Relaxed structures: HfZr4Nb2N7

One point defect at a time was put into HfZr4Nb2N7: N vacancy (site 4 of 7); Zr vacancy (site 4 of 4). The perfect cell has 42 atoms. Its lattice was held, and the atoms relaxed.

HfZr4Nb2N7 (Cm), relaxed in r2SCAN:
{"group": "Cm", "cell": {"a": 5.551, "b": 3.205, "c": 18.333, "beta": 95.79}, "sites": [["Hf", "2a", 0.1435, 0.5, 0.9299], ["N", "2a", 0.0002, 0, 0.0007], ["N", "2a", 0.0702, 0.5, 0.7107], ["N", "2a", 0.1426, 0, 0.4282], ["N", "2a", 0.2158, 0.5, 0.1472], ["N", "2a", 0.287, 0, 0.8609], ["N", "2a", 0.3557, 0.5, 0.5669], ["N", "2a", 0.4286, 0, 0.2855], ["Nb", "2a", 0.0722, 0, 0.2156], ["Nb", "2a", 0.4992, 0, 0.4979], ["Zr", "2a", 0.2131, 0, 0.6385], ["Zr", "2a", 0.2856, 0.5, 0.3571], ["Zr", "2a", 0.3583, 0, 0.0762], ["Zr", "2a", 0.4281, 0.5, 0.7849]]}

HfZr4Nb2N7 (Cm), relaxed in PBEsol:
{"group": "Cm", "cell": {"a": 5.509, "b": 3.181, "c": 18.214, "beta": 95.79}, "sites": [["Hf", "2a", 0.1435, 0.5, 0.93], ["N", "2a", 0.0003, 0, 0.0012], ["N", "2a", 0.0703, 0.5, 0.7109], ["N", "2a", 0.1429, 0, 0.4288], ["N", "2a", 0.216, 0.5, 0.1478], ["N", "2a", 0.2867, 0, 0.8601], ["N", "2a", 0.3554, 0.5, 0.5662], ["N", "2a", 0.4284, 0, 0.2849], ["Nb", "2a", 0.0722, 0, 0.2158], ["Nb", "2a", 0.4992, 0, 0.4979], ["Zr", "2a", 0.2131, 0, 0.6386], ["Zr", "2a", 0.2856, 0.5, 0.357], ["Zr", "2a", 0.3584, 0, 0.0759], ["Zr", "2a", 0.4281, 0.5, 0.7848]]}

A neutral N vacancy (site 4 of 7) in HfZr4Nb2N7 (Cm), 42-atom cell, relaxed in r2SCAN:
41
Lattice="4.8077 -2.7757 0 4.8077 2.7757 0 -1.6025 0.9252 18.2394" pbc="T T T"
Hf 1.606 -0.922 1.289
Hf 4.807 -0.93 1.289
Hf 3.201 1.853 1.289
N 3.206 -1.85 2.528
N 1.602 0.924 2.528
N 4.807 0.926 2.54
Zr 0 0.013 3.923
Zr 3.193 -0.007 3.923
Zr 6.423 -0.007 3.916
N 1.615 -0.919 5.294
N 4.809 -0.939 5.294
N 3.193 1.857 5.294
Zr 4.809 0.925 6.543
Zr 1.603 0.926 6.649
Zr 8.012 0.924 6.649
N 3.221 0.009 7.913
N 6.397 0.008 7.917
N 4.808 2.758 7.913
Nb 4.807 -0.882 9.161
Nb 3.249 1.825 9.164
Nb 6.372 1.83 9.161
N 3.205 -1.85 10.412
N 1.602 0.925 10.412
Zr -0.001 0.021 11.719
Zr 3.187 -0.009 11.719
Zr 6.428 -0.01 11.718
N 4.807 -0.896 13.03
N 3.229 1.837 13.034
N 6.385 1.836 13.03
Nb 3.204 -1.848 14.244
Nb 1.599 0.925 14.244
Nb 4.81 0.924 14.417
N -0.004 0.041 15.542
N 3.168 -0.017 15.542
N 6.449 -0.022 15.541
Zr 4.808 -0.918 16.829
Zr 3.21 1.847 16.838
Zr 6.404 1.846 16.829
N 3.205 -1.85 18.228
N 1.602 0.925 18.228
N 4.809 0.925 18.23

A neutral N vacancy (site 4 of 7) in HfZr4Nb2N7 (Cm), 42-atom cell, relaxed in PBEsol:
41
Lattice="4.7712 -2.7546 0 4.7712 2.7546 0 -1.5904 0.9182 18.121" pbc="T T T"
Hf 1.592 -0.917 1.277
Hf 4.771 -0.921 1.277
Hf 3.177 1.839 1.276
N 3.182 -1.835 2.531
N 1.59 0.916 2.531
N 4.77 0.919 2.541
Zr 0 0.009 3.897
Zr 3.173 -0.005 3.897
Zr 6.37 -0.005 3.891
N 3.174 1.84 5.25
N 1.598 -0.915 5.25
N 4.772 -0.926 5.25
Zr 4.772 0.918 6.525
Zr 1.591 0.92 6.596
Zr 7.951 0.917 6.596
N 3.212 0.018 7.874
N 6.331 0.018 7.878
N 4.771 2.718 7.874
Nb 1.607 -0.907 9.08
Nb 4.77 -0.938 9.08
Nb 3.168 1.844 9.082
N 3.181 -1.836 10.349
N 1.59 0.918 10.349
Zr 0 0.036 11.655
Zr 3.15 -0.018 11.655
Zr 6.392 -0.018 11.652
N 4.772 -0.892 12.947
N 3.202 1.824 12.947
N 6.339 1.822 12.947
Nb 3.181 -1.836 14.162
Nb 1.59 0.918 14.162
Nb 4.77 0.919 14.282
N -0.001 0.027 15.434
N 3.157 -0.013 15.434
N 6.386 -0.014 15.433
Zr 4.771 -0.916 16.732
Zr 3.184 1.835 16.739
Zr 6.36 1.836 16.732
N 3.18 -1.836 18.102
N 1.59 0.918 18.102
N 4.772 0.918 18.099

A neutral Zr vacancy (site 4 of 4) in HfZr4Nb2N7 (Cm), 42-atom cell, relaxed in r2SCAN:
41
Lattice="4.8077 -2.7757 0 4.8077 2.7757 0 -1.6025 0.9252 18.2394" pbc="T T T"
N 3.203 0 0.012
N 6.409 0.002 0.012
Hf 4.807 -0.975 1.33
Hf 1.557 -0.899 1.332
Hf 3.248 1.876 1.33
N 3.144 -1.815 2.521
N 4.807 0.856 2.523
N 1.662 0.96 2.523
Zr 3.204 0.001 3.933
Zr 6.409 0 3.933
N 1.678 -0.969 5.289
N 4.807 -0.842 5.29
N 3.133 1.809 5.29
Zr 3.259 -1.882 6.542
Zr 1.551 0.894 6.548
Zr 4.809 0.985 6.548
N 0 0 7.933
N 3.205 -0.002 7.852
N 6.412 0.002 7.852
Nb 1.62 -0.935 9.14
Nb 4.806 -0.907 9.135
Nb 3.189 1.842 9.135
N 3.197 -1.846 10.419
N 1.613 0.932 10.418
N 4.807 0.913 10.418
Zr 0 0 11.687
Zr 3.206 -0.001 11.735
Zr 6.411 0 11.735
N 1.59 -0.918 13.029
N 4.813 -0.931 13.033
N 3.213 1.849 13.033
Nb 3.203 -1.849 14.306
Nb 1.601 0.92 14.323
Nb 4.812 0.93 14.323
N 0.002 -0.001 15.573
N 3.208 0.007 15.568
N 6.405 -0.006 15.568
Zr 1.616 -0.933 16.862
Zr 4.797 -0.927 16.861
Zr 3.201 1.86 16.861
N -1.601 0.924 18.23

A neutral Zr vacancy (site 4 of 4) in HfZr4Nb2N7 (Cm), 42-atom cell, relaxed in PBEsol:
41
Lattice="4.7712 -2.7546 0 4.7712 2.7546 0 -1.5904 0.9182 18.121" pbc="T T T"
N 3.179 -0.001 0.007
N 6.361 0.002 0.007
Hf 4.771 -0.966 1.318
Hf 1.547 -0.893 1.322
Hf 3.222 1.861 1.318
N 3.128 -1.806 2.52
N 1.642 0.948 2.522
N 4.771 0.859 2.522
Zr 3.18 0.001 3.907
Zr 6.361 0 3.907
N 1.654 -0.955 5.252
N 4.771 -0.848 5.252
N 3.12 1.801 5.252
Zr 3.231 -1.866 6.501
Zr 1.543 0.889 6.506
Zr 4.772 0.974 6.506
N 3.181 -0.002 7.814
N 6.363 0.001 7.814
N -0.001 0 7.886
Nb 1.605 -0.927 9.079
Nb 4.77 -0.902 9.078
Nb 3.167 1.829 9.078
N 3.175 -1.833 10.339
N 1.597 0.922 10.338
N 4.771 0.911 10.338
Zr 0 0 11.622
Zr 3.182 0 11.654
Zr 6.362 -0.001 11.654
N 1.582 -0.914 12.958
N 4.774 -0.923 12.956
N 3.186 1.837 12.956
Nb 3.183 -1.838 14.213
Nb 1.589 0.921 14.221
Nb 4.768 0.918 14.221
N 0.006 -0.003 15.455
N 3.179 0.004 15.455
N 6.357 0 15.455
Zr 1.599 -0.923 16.759
Zr 4.764 -0.921 16.758
Zr 3.18 1.844 16.758
N 3.181 -1.837 18.102
